Relaxed structures: Fe3Si

In Fe3Si, one Si atom in 8 was replaced by Li, Mn or Cu. All runs used one cell of 32 atoms, in which the atoms and the lattice relaxed.

Li substituting for Si in Fe3Si (Fm-3m), 1 in 8, spin-polarized, relaxed in PBEsol:
{"group": "Fm-3m", "cell": {"a": 11.062}, "sites": [["Fe", "8c", 0.25, 0.25, 0.25], ["Fe", "24e", 0, 0, 0.252], ["Fe", "32f", 0.1249, 0.1249, 0.1249], ["Fe", "32f", 0.1258, 0.1258, 0.3742], ["Li", "4b", 0, 0, 0.5], ["Si", "4a", 0, 0, 0], ["Si", "24d", 0, 0.25, 0.25]]}

Li substituting for Si in Fe3Si (Fm-3m), 1 in 8, spin-polarized, relaxed in r2SCAN (doubtful):
{"group": "Fm-3m", "cell": {"a": 11.279}, "sites": [["Fe", "8c", 0.25, 0.25, 0.25], ["Fe", "24e", 0, 0, 0.2474], ["Fe", "32f", 0.1242, 0.1242, 0.3758], ["Fe", "32f", 0.126, 0.126, 0.126], ["Li", "4b", 0, 0, 0.5], ["Si", "4a", 0, 0, 0], ["Si", "24d", 0, 0.25, 0.25]]}

Li substituting for Si in Fe3Si (Fm-3m), 1 in 8, spin-polarized, relaxed in HSE06 (doubtful):
{"group": "Fm-3m", "cell": {"a": 11.551}, "sites": [["Fe", "8c", 0.25, 0.25, 0.25], ["Fe", "24e", 0, 0, 0.2458], ["Fe", "32f", 0.1241, 0.1241, 0.3759], ["Fe", "32f", 0.1265, 0.1265, 0.1265], ["Li", "4b", 0, 0, 0.5], ["Si", "4a", 0, 0, 0], ["Si", "24d", 0, 0.25, 0.25]]}

Mn substituting for Si in Fe3Si (Fm-3m), 1 in 8, spin-polarized, relaxed in PBEsol:
{"group": "Fm-3m", "cell": {"a": 11.063}, "sites": [["Fe", "8c", 0.25, 0.25, 0.25], ["Fe", "24e", 0, 0, 0.2501], ["Fe", "32f", 0.1248, 0.1248, 0.3752], ["Fe", "32f", 0.125, 0.125, 0.125], ["Mn", "4b", 0, 0, 0.5], ["Si", "4a", 0, 0, 0], ["Si", "24d", 0, 0.25, 0.25]]}

Cu substituting for Si in Fe3Si (Fm-3m), 1 in 8, spin-polarized, relaxed in PBEsol:
{"group": "Fm-3m", "cell": {"a": 11.078}, "sites": [["Cu", "4b", 0, 0, 0.5], ["Fe", "8c", 0.25, 0.25, 0.25], ["Fe", "24e", 0, 0, 0.2525], ["Fe", "32f", 0.1248, 0.1248, 0.1248], ["Fe", "32f", 0.1268, 0.1268, 0.3732], ["Si", "4a", 0, 0, 0], ["Si", "24d", 0, 0.25, 0.25]]}

Cu substituting for Si in Fe3Si (Fm-3m), 1 in 8, spin-polarized, relaxed in r2SCAN (doubtful):
{"group": "Fm-3m", "cell": {"a": 11.272}, "sites": [["Cu", "4b", 0, 0, 0.5], ["Fe", "8c", 0.25, 0.25, 0.25], ["Fe", "24e", 0, 0, 0.2492], ["Fe", "32f", 0.1254, 0.1254, 0.3746], ["Fe", "32f", 0.1254, 0.1254, 0.1254], ["Si", "4a", 0, 0, 0], ["Si", "24d", 0, 0.25, 0.25]]}
